Crystal record: K2GaCoO4 (Pm)

This crystal was built from Na2AuCoO4 (Amm2) by replacing Na by K, then replacing Au by Ga.

HSE06: hybrid DFT (our DFT code), gave the structure
r2SCAN: meta-GGA DFT (our DFT code), relaxed for itself

Computing times, on virtual CPUs of a shared AMD EPYC server
Method | k-points | One run
HSE06 (our DFT code) | 2×2×2 | 2.4 min on 1 CPU
r2SCAN (our DFT code) | 5×4×4 | 4.7 min on 2 CPUs
r2SCAN+rVV10 (our DFT code) | 5×4×4 | 2.2 min on 2 CPUs
LC-ωPBE (VASP) | 3×2×2 | not given
PBEsol+DMFT (w2dynamics) | 8×6×8 | not given
One run is the wall time to compute the 16-atom cell from scratch, at fixed geometry with those k-points, plus any analysis of its bands, orbitals and charges, which differs between methods. Semilocal runs correct the energies, forces and stresses of HSE06 (our DFT code) for a coarse k-mesh, and a single run's time leaves them out. DMFT's k-points and times are for primitive cells, which can have fewer atoms, and one run covers its bands and all the iterations of its loop.

To within 0.02 Å, the relaxed crystal has the higher symmetry Amm2. In a test of crystals so near a higher symmetry, about one in twenty had stopped over 1 meV per atom short of its minimum. The HSE06 k-mesh is coarse, which can put its gap about 0.1 eV off. Bulk K2GaCoO4 was computed with one antiparallel order, which can lower its symmetry. At its relaxed geometry under PBEsol, the parallel order ends within 15 meV per magnetic atom, so the true order is left open.

The crystal is monoclinic (Pm). Its 16-atom cell in extended XYZ format, in Å:
16
Lattice="-6.4016 0.1675 0 1.3408 -4.0922 5.4997 -1.3408 4.0922 5.4997" pbc="T T T"
O -5.8 2.63 6.816
O -4.46 -1.462 4.183
O -2.103 -0.689 1.362
O -2.103 -0.689 4.138
O -4.46 -1.462 6.816
O -5.8 2.63 4.183
O -2.103 -0.689 6.861
O -2.103 -0.689 9.638
K -4.984 -3.899 5.5
K -1.557 1.755 8.25
K -6.324 0.193 5.5
K -1.557 1.755 2.75
Co -4.597 3.025 5.5
Co -3.257 -1.067 5.5
Ga -3.317 -1.087 2.75
Ga -3.317 -1.087 8.25

Property | Method and value
Band gap (eV) | HSE06 gives 3.99, r2SCAN gives 1.58
Formation energy (eV/atom) | HSE06 gives −1.542, r2SCAN gives −1.602
Volume per atom (Å³) | HSE06 gives 17.85, r2SCAN gives 17.34

In HSE06 the gap is nearly direct. LC-ωPBE typically makes a semiconductor's gap 4.5 eV too wide. The hybrid LC-ωPBE in the program VASP disagrees on the band gap, giving 9.31 eV. PBEsol in our DFT code disagrees on the band gap, giving 0.49 eV. Dynamical mean-field theory (PBEsol+DMFT in w2dynamics; U = 8.1 eV and J = 0.88 eV on Co d; a static U of 8 eV on O p) describes the paramagnet at 600 K. Such results depend on U and J. The paramagnet is an insulator, but the Monte Carlo doesn't settle the size of its gap. It has unscreened d moments of up to 2.0 μB.

At 0 K, HSE06 finds it unstable, with imaginary vibration at the zone centre (down to 63i cm⁻¹), though PBEsol in our DFT code finds no imaginary vibration at the zone centre.